Crystal record: Ba2AgAuSb2 (P-6m2)

This crystal was derived from Ba2AgAuBi2 (P-6m2; itself made from BaAgBi by substitution) by replacing Bi by Sb.

How was it computed?
VASP relaxed the cell in LDA, with PBE PAW potentials (Ag, Sb, Ba_sv_GW, Au), a 520 eV cutoff, Gaussian smearing of 0.1 eV. A copy was also relaxed with the machine-learned potential MACE-MPA-0.

Computing times, on virtual CPUs of a shared server
Method | k-points | One run
LDA (VASP) | 9×9×4 | not given
r2SCAN+D3(BJ) (GPAW) | 9×9×4 | 6.5 min on 8 CPUs
MACE-MPA-0 | n/a | under 1 s on 1 CPU
One run is the wall time to compute the 6-atom cell from scratch, at fixed geometry with those k-points, plus any analysis of its bands, orbitals and charges, which differs between methods.

The density of states is a broadened average over interpolated bands, and can be 20% or more from the value at the Fermi level itself. The orbitals' densities at the program's own Fermi level add up to more than the LDA density of states. Two such values in three are over 10% too low, and some by half.

Where are the atoms?
data_Ba2AgAuSb2
_symmetry_space_group_name_H-M 'P-6m2'
_symmetry_Int_Tables_number 187
_cell_length_a 4.727
_cell_length_b 4.727
_cell_length_c 9.075
_cell_angle_alpha 90
_cell_angle_beta 90
_cell_angle_gamma 120
loop_
_atom_site_label
_atom_site_fract_x
_atom_site_fract_y
_atom_site_fract_z
Ag1 0.6667 0.3333 0
Ba1 0 0 0.251
Au1 0.3333 0.6667 0.5
Sb1 0.3333 0.6667 0
Sb2 0.6667 0.3333 0.5

What does the calculation predict?
Property | Method and value
Formation energy (eV/atom) | LDA gives −0.882, MACE-MPA-0 gives −0.854
Volume per atom (Å³) | LDA gives 29.27, MACE-MPA-0 gives 31.67
Bulk modulus (GPa) | MACE-MPA-0 gives 39
Density of states at E_F (states/eV per atom) | LDA gives 0.06

It has no band gap in LDA.

What is known of its stability?
At 0 K, MACE-MPA-0 finds no imaginary vibration in a supercell of 24 atoms.